Relaxed structures: HfRuSb

In HfRuSb, a fraction x of the Hf atoms was replaced by Zr. Every composition used one cell of 12 atoms with 4 of these sites, and the atoms and the lattice relaxed.

HfRuSb (F-43m), relaxed in LDA (VASP):
{"group": "F-43m", "cell": {"a": 6.205}, "sites": [["Hf", "4a", 0, 0, 0], ["Ru", "4d", 0.25, 0.25, 0.75], ["Sb", "4b", 0, 0, 0.5]]}

HfRuSb (F-43m), relaxed in vdW-DF2 (VASP):
{"group": "F-43m", "cell": {"a": 6.472}, "sites": [["Hf", "4a", 0, 0, 0], ["Ru", "4d", 0.25, 0.25, 0.75], ["Sb", "4b", 0, 0, 0.5]]}

HfRuSb (F-43m), relaxed in HSE06 (our DFT code):
{"group": "F-43m", "cell": {"a": 6.266}, "sites": [["Hf", "4a", 0, 0, 0], ["Ru", "4d", 0.25, 0.25, 0.75], ["Sb", "4b", 0, 0, 0.5]]}

HfRuSb (F-43m), relaxed in HSEsol (our DFT code):
{"group": "F-43m", "cell": {"a": 6.221}, "sites": [["Hf", "4a", 0, 0, 0], ["Ru", "4d", 0.25, 0.25, 0.75], ["Sb", "4b", 0, 0, 0.5]]}

Hf3ZrRu4Sb4 (P-43m), relaxed in PBEsol (our DFT code):
{"group": "P-43m", "cell": {"a": 6.253}, "sites": [["Hf", "3c", 0, 0.5, 0.5], ["Ru", "4e", 0.2509, 0.2509, 0.7491], ["Sb", "1b", 0.5, 0.5, 0.5], ["Sb", "3d", 0, 0, 0.5], ["Zr", "1a", 0, 0, 0]]}

Hf3ZrRu4Sb4 (P-43m), relaxed in LDA (VASP):
{"group": "P-43m", "cell": {"a": 6.214}, "sites": [["Hf", "3c", 0, 0.5, 0.5], ["Ru", "4e", 0.2512, 0.2512, 0.7488], ["Sb", "1b", 0.5, 0.5, 0.5], ["Sb", "3d", 0, 0, 0.5], ["Zr", "1a", 0, 0, 0]]}

Hf3ZrRu4Sb4 (P-43m), relaxed in r2SCAN+SOC (our DFT code):
{"group": "P-43m", "cell": {"a": 6.29}, "sites": [["Hf", "3c", 0, 0.5, 0.5], ["Ru", "4e", 0.2511, 0.2511, 0.7489], ["Sb", "1b", 0.5, 0.5, 0.5], ["Sb", "3d", 0, 0, 0.5], ["Zr", "1a", 0, 0, 0]]}

HfZrRu2Sb2 (P-4m2), relaxed in PBEsol (our DFT code):
{"group": "P-4m2", "cell": {"a": 4.425, "c": 6.259}, "sites": [["Hf", "1c", 0.5, 0.5, 0.5], ["Ru", "2g", 0, 0.5, 0.2518], ["Sb", "1b", 0.5, 0.5, 0], ["Sb", "1d", 0, 0, 0.5], ["Zr", "1a", 0, 0, 0]]}

HfZrRu2Sb2 (P-4m2), relaxed in LDA (VASP):
{"group": "P-4m2", "cell": {"a": 4.399, "c": 6.224}, "sites": [["Hf", "1c", 0.5, 0.5, 0.5], ["Ru", "2g", 0, 0.5, 0.2525], ["Sb", "1b", 0.5, 0.5, 0], ["Sb", "1d", 0, 0, 0.5], ["Zr", "1a", 0, 0, 0]]}

HfZrRu2Sb2 (P-4m2), relaxed in vdW-DF2 (VASP):
{"group": "P-4m2", "cell": {"a": 4.588, "c": 6.489}, "sites": [["Hf", "1c", 0.5, 0.5, 0.5], ["Ru", "2g", 0, 0.5, 0.2528], ["Sb", "1b", 0.5, 0.5, 0], ["Sb", "1d", 0, 0, 0.5], ["Zr", "1a", 0, 0, 0]]}

HfZrRu2Sb2 (P-4m2), relaxed in r2SCAN+SOC (our DFT code):
{"group": "P-4m2", "cell": {"a": 4.453, "c": 6.299}, "sites": [["Hf", "1c", 0.5, 0.5, 0.5], ["Ru", "2g", 0, 0.5, 0.2523], ["Sb", "1b", 0.5, 0.5, 0], ["Sb", "1d", 0, 0, 0.5], ["Zr", "1a", 0, 0, 0]]}

HfZrRu2Sb2 (P-4m2), relaxed in HSE06 (our DFT code):
{"group": "P-4m2", "cell": {"a": 4.436, "c": 6.277}, "sites": [["Hf", "1c", 0.5, 0.5, 0.5], ["Ru", "2g", 0, 0.5, 0.2513], ["Sb", "1b", 0.5, 0.5, 0], ["Sb", "1d", 0, 0, 0.5], ["Zr", "1a", 0, 0, 0]]}

HfZrRu2Sb2 (P-4m2), relaxed in HSEsol (our DFT code):
{"group": "P-4m2", "cell": {"a": 4.404, "c": 6.233}, "sites": [["Hf", "1c", 0.5, 0.5, 0.5], ["Ru", "2g", 0, 0.5, 0.2514], ["Sb", "1b", 0.5, 0.5, 0], ["Sb", "1d", 0, 0, 0.5], ["Zr", "1a", 0, 0, 0]]}

HfZr3Ru4Sb4 (P-43m), relaxed in PBEsol (our DFT code):
{"group": "P-43m", "cell": {"a": 6.264}, "sites": [["Hf", "1a", 0, 0, 0], ["Ru", "4e", 0.2491, 0.2491, 0.7509], ["Sb", "1b", 0.5, 0.5, 0.5], ["Sb", "3d", 0, 0, 0.5], ["Zr", "3c", 0, 0.5, 0.5]]}

HfZr3Ru4Sb4 (P-43m), relaxed in LDA (VASP):
{"group": "P-43m", "cell": {"a": 6.23}, "sites": [["Hf", "1a", 0, 0, 0], ["Ru", "4e", 0.2487, 0.2487, 0.7513], ["Sb", "1b", 0.5, 0.5, 0.5], ["Sb", "3d", 0, 0, 0.5], ["Zr", "3c", 0, 0.5, 0.5]]}

HfZr3Ru4Sb4 (P-43m), relaxed in r2SCAN+SOC (our DFT code):
{"group": "P-43m", "cell": {"a": 6.307}, "sites": [["Hf", "1a", 0, 0, 0], ["Ru", "4e", 0.2488, 0.2488, 0.7512], ["Sb", "1b", 0.5, 0.5, 0.5], ["Sb", "3d", 0, 0, 0.5], ["Zr", "3c", 0, 0.5, 0.5]]}

ZrRuSb (F-43m), relaxed in LDA (VASP):
{"group": "F-43m", "cell": {"a": 6.237}, "sites": [["Ru", "4d", 0.25, 0.25, 0.75], ["Sb", "4b", 0, 0, 0.5], ["Zr", "4a", 0, 0, 0]]}

ZrRuSb (F-43m), relaxed in vdW-DF2 (VASP):
{"group": "F-43m", "cell": {"a": 6.505}, "sites": [["Ru", "4d", 0.25, 0.25, 0.75], ["Sb", "4b", 0, 0, 0.5], ["Zr", "4a", 0, 0, 0]]}
